Monoclinic Mg2In2ScAlO8 from first principles

This crystal was modelled from MgInAlO4 (R3m; itself made from InGaZnO4 by substitution) by replacing 50% of the Al by Sc in an ordered pattern.

We optimised the atoms and lattice with plane-wave PBEsol in VASP, keeping the symmetry. We then ran r2SCAN (VASP) on the result. For comparison we relaxed it with the machine-learned potential SevenNet-0.

Computing times, on virtual CPUs of a shared server
Method | k-points | One run
PBEsol (VASP) | 7×4×3 | 4.3 min on 1 CPU
r2SCAN (VASP) | 7×4×3 | 5 min on 2 CPUs
SevenNet-0 | n/a | under 1 s on 1 CPU
One run is the wall time to compute the 14-atom cell from scratch, at fixed geometry with those k-points, plus any analysis of its bands, orbitals and charges, which differs between methods.

data_Mg2In2ScAlO8
_symmetry_space_group_name_H-M 'Pm'
_symmetry_Int_Tables_number 6
_cell_length_a 5.801
_cell_length_b 3.338
_cell_length_c 8.775
_cell_angle_alpha 90
_cell_angle_beta 102.75
_cell_angle_gamma 90
loop_
_atom_site_label
_atom_site_fract_x
_atom_site_fract_y
_atom_site_fract_z
O1 0.292 0 0.8821
O2 0.7951 0.5 0.8842
O3 0.7071 0 0.1246
O4 0.2119 0.5 0.1406
O5 0.1452 0 0.37
O6 0.6054 0.5 0.3718
O7 0.869 0 0.6028
O8 0.3607 0.5 0.5879
Mg1 0.2189 0 0.6484
Mg2 0.714 0.5 0.6528
Sc1 0.7894 0 0.3627
Al1 0.2898 0.5 0.3638
In1 0.0032 0 0.0059
In2 0.4982 0.5 0.0026

Property | PBEsol | SevenNet-0 | r2SCAN
Band gap (eV) | 2.52 | n/a | 3.19
Formation energy (eV/atom) | −2.567 | −2.507 | n/a
Volume per atom (Å³) | 11.84 | 12.23 | n/a
Bulk modulus (GPa) | n/a | 145 | n/a

In PBEsol the gap is nearly direct in this ordered cell; the valence edge is mainly O p.

At 0 K, SevenNet-0 finds no imaginary vibration in a supercell of 28 atoms.